Relaxed structures: LiBiO2

In LiBiO2, every Bi atom was replaced by P, As or Sb. Each began in the structure of LiBiO2, and the atoms and the lattice relaxed within its symmetry.

LiBiO2 (P21/m), relaxed in HSE06+D3 (VASP):
{"group": "P2_1/m", "cell": {"a": 5.021, "b": 3.532, "c": 6.568, "beta": 100.72}, "sites": [["Bi", "2e", 0.0851, 0.75, 0.2649], ["Li", "2e", 0.3816, 0.75, 0.8969], ["O", "2e", 0.1269, 0.75, 0.6488], ["O", "2e", 0.2445, 0.25, 0.9907]]}

LiBiO2 (P21/m), relaxed in PBEsol+D3(BJ) (GPAW):
{"group": "P2_1/m", "cell": {"a": 4.949, "b": 3.509, "c": 6.489, "beta": 98.07}, "sites": [["Bi", "2e", 0.0928, 0.75, 0.263], ["Li", "2e", 0.385, 0.75, 0.8889], ["O", "2e", 0.1316, 0.75, 0.6432], ["O", "2e", 0.2414, 0.25, 0.9893]]}

LiBiO2 (P21/m), relaxed in LDA (SIESTA):
{"group": "P2_1/m", "cell": {"a": 5.013, "b": 3.507, "c": 6.5, "beta": 98.13}, "sites": [["Bi", "2e", 0.0915, 0.75, 0.2617], ["Li", "2e", 0.3838, 0.75, 0.892], ["O", "2e", 0.1448, 0.75, 0.6463], ["O", "2e", 0.2454, 0.25, 0.0018]]}

LiPO2 (P21/m), relaxed in rev-vdW-DF2 (VASP):
{"group": "P2_1/m", "cell": {"a": 4.991, "b": 2.714, "c": 6.983, "beta": 99.55}, "sites": [["Li", "2e", 0.3529, 0.75, 0.8576], ["O", "2e", 0.2328, 0.25, 0.4146], ["O", "2e", 0.3782, 0.75, 0.1422], ["P", "2e", 0.1477, 0.75, 0.2672]]}

LiPO2 (P21/m), relaxed in r2SCAN+D3(BJ) (VASP):
{"group": "P2_1/m", "cell": {"a": 4.93, "b": 2.68, "c": 6.921, "beta": 99.85}, "sites": [["Li", "2e", 0.3484, 0.75, 0.8588], ["O", "2e", 0.2313, 0.25, 0.4138], ["O", "2e", 0.3812, 0.75, 0.1439], ["P", "2e", 0.1496, 0.75, 0.2668]]}

LiPO2 (P21/m), relaxed in PBEsol+D3(BJ) (GPAW) (doubtful: it relaxed to a cell whose proportions differ from the given one's by over 8%):
{"group": "P2_1/m", "cell": {"a": 4.993, "b": 2.683, "c": 6.737, "beta": 100.64}, "sites": [["Li", "2e", 0.3441, 0.75, 0.8481], ["O", "2e", 0.233, 0.25, 0.4269], ["O", "2e", 0.3774, 0.75, 0.1439], ["P", "2e", 0.1471, 0.75, 0.2704]]}

LiAsO2 (P21/m), unstable to distortion according to a learned potential, relaxed in rev-vdW-DF2 (VASP):
{"group": "P2_1/m", "cell": {"a": 5.275, "b": 2.929, "c": 6.924, "beta": 101.69}, "sites": [["As", "2e", 0.2621, 0.25, 0.1631], ["Li", "2e", 0.2088, 0.75, 0.5622], ["O", "2e", 0.1329, 0.25, 0.3729], ["O", "2e", 0.498, 0.75, 0.2318]]}

LiAsO2 (P21/m), unstable to distortion according to a learned potential, relaxed in r2SCAN+D3(BJ) (VASP):
{"group": "P2_1/m", "cell": {"a": 5.271, "b": 2.876, "c": 6.842, "beta": 102.07}, "sites": [["As", "2e", 0.2639, 0.25, 0.1664], ["Li", "2e", 0.2085, 0.75, 0.5639], ["O", "2e", 0.1272, 0.25, 0.3704], ["O", "2e", 0.4951, 0.75, 0.2419]]}

LiAsO2 (P21/m), unstable to distortion according to a learned potential, relaxed in PBEsol+D3(BJ) (GPAW) (doubtful: it relaxed to a cell whose proportions differ from the given one's by over 8%):
{"group": "P2_1/m", "cell": {"a": 5.207, "b": 2.897, "c": 6.594, "beta": 103.3}, "sites": [["As", "2e", 0.2511, 0.25, 0.1454], ["Li", "2e", 0.2166, 0.75, 0.5683], ["O", "2e", 0.1285, 0.25, 0.3657], ["O", "2e", 0.4922, 0.75, 0.2187]]}

LiAsO2 (P21/m), unstable to distortion according to a learned potential, relaxed in LDA (SIESTA) (doubtful: it relaxed to a cell whose proportions differ from the given one's by over 8%):
{"group": "P2_1/m", "cell": {"a": 5.106, "b": 2.916, "c": 6.572, "beta": 101.87}, "sites": [["As", "2e", 0.2525, 0.25, 0.1437], ["Li", "2e", 0.22, 0.75, 0.5665], ["O", "2e", 0.1357, 0.25, 0.3722], ["O", "2e", 0.4978, 0.25, 0.7881]]}

LiSbO2 (P21/m), relaxed in rev-vdW-DF2 (VASP):
{"group": "P2_1/m", "cell": {"a": 5.144, "b": 4.074, "c": 6.019, "beta": 113.52}, "sites": [["Li", "2e", 0.3952, 0.25, 0.0541], ["O", "2e", 0.299, 0.75, 0.0436], ["O", "2e", 0.3818, 0.25, 0.3818], ["Sb", "2e", 0.2174, 0.75, 0.3337]]}

LiSbO2 (P21/m), relaxed in r2SCAN+D3(BJ) (VASP):
{"group": "P2_1/m", "cell": {"a": 5.101, "b": 4.027, "c": 5.872, "beta": 113.31}, "sites": [["Li", "2e", 0.387, 0.25, 0.044], ["O", "2e", 0.2966, 0.75, 0.0408], ["O", "2e", 0.3807, 0.25, 0.3817], ["Sb", "2e", 0.2185, 0.75, 0.3364]]}
